Monoclinic RbFeGe3O8 from first principles

The starting structure is that of KAlSi3O8 (C2), with Al replaced by Fe, K replaced by Rb, and Si replaced by Ge.

Method
VASP relaxed the atoms and the lattice in PBE+U, with PBE PAW potentials (O, Fe_pv, Ge_d, Rb_sv), a 520 eV cutoff, Gaussian smearing of 0.05 eV, U = 5.3 eV on Fe d and 3×3×3 k-points along the computed cell's own vectors. r2SCAN was run once at that geometry, with no U, from the same starting spins. The spins are collinear and spin–orbit coupling is left out, so no moment has an orbital part. An atom's moment is the part within a sphere round it, so the atoms' moments needn't add up to the cell's. In a test, such moments on V to Ni lay typically 0.2 to 0.4 μB from measured ordered moments. In a test, a search of spin orders like the one below ended with antiparallel spins for three in four known antiferromagnets, and with parallel ones for seven in eight ferromagnets.

Computing times, on virtual CPUs of a shared Intel Xeon server
Method | k-points | Work | Runs | Total CPU time
PBE+U (VASP) | 3×3×3 | 1 cell of 26 atoms, relaxed | 5 | 3.2 h
r2SCAN (VASP) | 3×3×3 | 1 cell of 26 atoms, fixed geometry | 1 | 93 min
A total includes any relaxation, mostly from another method's geometry, and further runs for band edges, spin states, other properties or references, whose cells and meshes can differ.

The PBE+U formation energy is against the pure elements, each relaxed by the same method but with no U on Fe. It includes the fitted corrections of Wang et al. (2021) that the Materials Project uses: −0.687 eV for each O and −2.256 eV for each Fe. In a test on known compounds, such values lay typically 0.05 eV per atom from measured enthalpies, and over 0.18 in one case of ten. It doesn't show whether the crystal is stable against other compounds.

Results
Net spin moment of the 26-atom cell: PBE+U gives 0.00 μB, r2SCAN gives 0.00 μB
Formation energy: PBE+U gives −2.057 eV/atom
Volume: PBE+U gives 17.60 Å³ per atom

In PBE+U the state given has antiparallel spins that cancel, and a gap at the computed k-points. Its spins started with sizes of 5 μB on Fe. The crystal was first relaxed from a start with parallel spins, and one other pattern of signs was then tried at that geometry. That lay 7 meV per atom of Fe below the first state, so it was relaxed in its turn and is the one given. The first had parallel spins, with a net moment of 10.00 μB for this cell. So small a difference leaves the true order open. The relaxation kept the symmetry of the atoms and their starting spins. Any distortions of under 0.02 Å were then averaged out.

Structure
The crystal is monoclinic (C2). Its 26-atom cell in POSCAR format:
RbFeGe3O8
1.0
4.6699 -7.0957 0.0106
4.6699 7.0957 0.0106
-3.3662 0 6.8981
O Fe Ge Rb
16 2 6 2
Direct
0.1445 0.8555 0
0.8583 0.1417 0
0.355 0.3706 0.7191
0.6294 0.645 0.2809
0.2686 0.6485 0.7396
0.6701 0.2927 0.7565
0.7073 0.3299 0.2435
0.3515 0.7314 0.2604
0.9392 0.688 0.612
0.7022 0.9574 0.6007
0.0426 0.2978 0.3993
0.312 0.0608 0.388
0.3183 0.0102 0.7774
0.0314 0.321 0.7937
0.679 0.9686 0.2063
0.9898 0.6817 0.2226
0.4066 0.172 0.6569
0.828 0.5934 0.3431
0.1625 0.4033 0.6556
0.5967 0.8375 0.3444
0.1686 0.7973 0.7734
0.8047 0.1847 0.7814
0.8153 0.1953 0.2186
0.2027 0.8314 0.2266
0.7184 0.7025 0.865
0.2975 0.2816 0.135

Spin moments in μB, in the same order of atoms:
PBE+U: 0.00 0.00 0.11 −0.11 0.00 0.10 −0.10 0.00 −0.12 0.00 0.00 0.12 0.13 0.01 −0.01 −0.13 4.25 −4.25 0.02 −0.02 0.00 0.01 −0.01 0.00 0.00 0.00
r2SCAN: 0.00 0.00 0.14 −0.14 0.01 0.14 −0.14 −0.01 −0.16 0.00 0.00 0.16 0.16 0.01 −0.01 −0.16 4.06 −4.06 0.02 −0.02 0.01 0.02 −0.02 −0.01 0.00 0.00